Relaxed structures: LaGa2Ge2

One point defect at a time was put into LaGa2Ge2: Ga vacancy; Ge interstitial. The perfect cell has 30 atoms. Its lattice was held, and the atoms relaxed.

A neutral Ga vacancy in LaGa2Ge2 (P-3m1), 30-atom cell, relaxed in r2SCAN:
{"group": "P31m", "cell": {"a": 7.614, "c": 13.624}, "sites": [["Ga", "1a", 0, 0, 0.6761], ["Ga", "2b", "1/3", "2/3", 0.1675], ["Ga", "2b", "1/3", "2/3", 0.678], ["Ga", "3c", 0, 0.3178, 0.3182], ["Ga", "3c", 0, 0.335, 0.8254], ["Ge", "1a", 0, 0, 0.3819], ["Ge", "1a", 0, 0, 0.8625], ["Ge", "2b", "1/3", "2/3", 0.361], ["Ge", "2b", "1/3", "2/3", 0.8653], ["Ge", "3c", 0, 0.333, 0.639], ["Ge", "3c", 0, 0.3345, 0.135], ["La", "3c", 0, 0.664, 0.501], ["La", "3c", 0, 0.6722, 0.0023]]}

A neutral Ga vacancy in LaGa2Ge2 (P-3m1), 30-atom cell, relaxed in PBEsol:
{"group": "P31m", "cell": {"a": 7.582, "c": 13.362}, "sites": [["Ga", "1a", 0, 0, 0.6729], ["Ga", "2b", "1/3", "2/3", 0.1637], ["Ga", "2b", "1/3", "2/3", 0.6745], ["Ga", "3c", 0, 0.32, 0.3219], ["Ga", "3c", 0, 0.3343, 0.8281], ["Ge", "1a", 0, 0, 0.3842], ["Ge", "1a", 0, 0, 0.8637], ["Ge", "2b", "1/3", "2/3", 0.3623], ["Ge", "2b", "1/3", "2/3", 0.8655], ["Ge", "3c", 0, 0.3288, 0.1344], ["Ge", "3c", 0, 0.3325, 0.638], ["La", "3c", 0, 0.6629, 0.5007], ["La", "3c", 0, 0.6706, 0.0015]]}

A neutral Ge interstitial in LaGa2Ge2 (P-3m1), 30-atom cell, relaxed in r2SCAN:
31
Lattice="0 7.6143 0 -6.5942 -3.8072 0 0 0 13.624" pbc="T T T"
Ge -6.453 1.268 1.761
Ge -2.056 1.27 1.761
Ge -4.25 5.074 1.758
Ga -6.448 -1.272 2.278
Ga -4.255 2.537 2.279
Ga -2.055 6.346 2.279
Ga -6.455 1.269 4.31
Ga -2.057 1.271 4.31
Ga -4.252 5.075 4.307
Ge -6.45 -1.27 4.831
Ge -4.257 2.537 4.832
Ge -2.057 6.348 4.832
La -4.261 -0.005 6.716
La -6.451 3.816 6.716
La -2.048 3.802 6.764
Ge -6.481 1.286 8.624
Ge -2.085 1.286 8.624
Ge -4.206 5.049 8.636
Ge -6.37 -1.316 8.998
Ga -2.057 -1.17 9.06
Ga -4.34 2.49 9.06
Ga -2.065 3.812 10.102
Ga -2.071 1.189 11.172
Ga -6.39 1.322 11.172
Ga -4.302 5.104 11.189
Ge -6.454 -1.268 11.556
Ge -4.245 2.543 11.616
Ge -2.056 6.335 11.616
La -2.045 3.801 13.439
La -4.256 0.001 13.505
La -6.454 3.808 13.505

A neutral Ge interstitial in LaGa2Ge2 (P-3m1), 30-atom cell, relaxed in PBEsol:
31
Lattice="0 7.5825 0 -6.5666 -3.7912 0 0 0 13.3622" pbc="T T T"
Ge -6.425 1.263 1.707
Ge -2.047 1.264 1.707
Ge -4.233 5.053 1.71
Ga -6.422 -1.266 2.204
Ga -4.237 2.526 2.205
Ga -2.046 6.32 2.205
Ga -6.428 1.264 4.258
Ga -2.049 1.266 4.258
Ga -4.235 5.054 4.259
Ge -6.424 -1.264 4.757
Ge -4.24 2.526 4.756
Ge -2.048 6.323 4.756
La -4.243 -0.006 6.586
La -6.424 3.8 6.586
La -2.042 3.788 6.626
Ge -6.459 1.273 8.438
Ge -2.073 1.289 8.438
Ge -4.186 5.026 8.451
Ge -6.342 -1.312 8.801
Ga -2.049 -1.163 8.852
Ga -4.325 2.479 8.852
Ga -2.055 3.796 9.909
Ga -2.059 1.18 10.987
Ga -6.358 1.315 10.987
Ga -4.289 5.086 11.006
Ge -6.435 -1.258 11.36
Ge -4.22 2.536 11.408
Ge -2.046 6.3 11.408
La -4.237 0.001 13.245
La -6.426 3.792 13.245
La -2.039 3.786 13.19
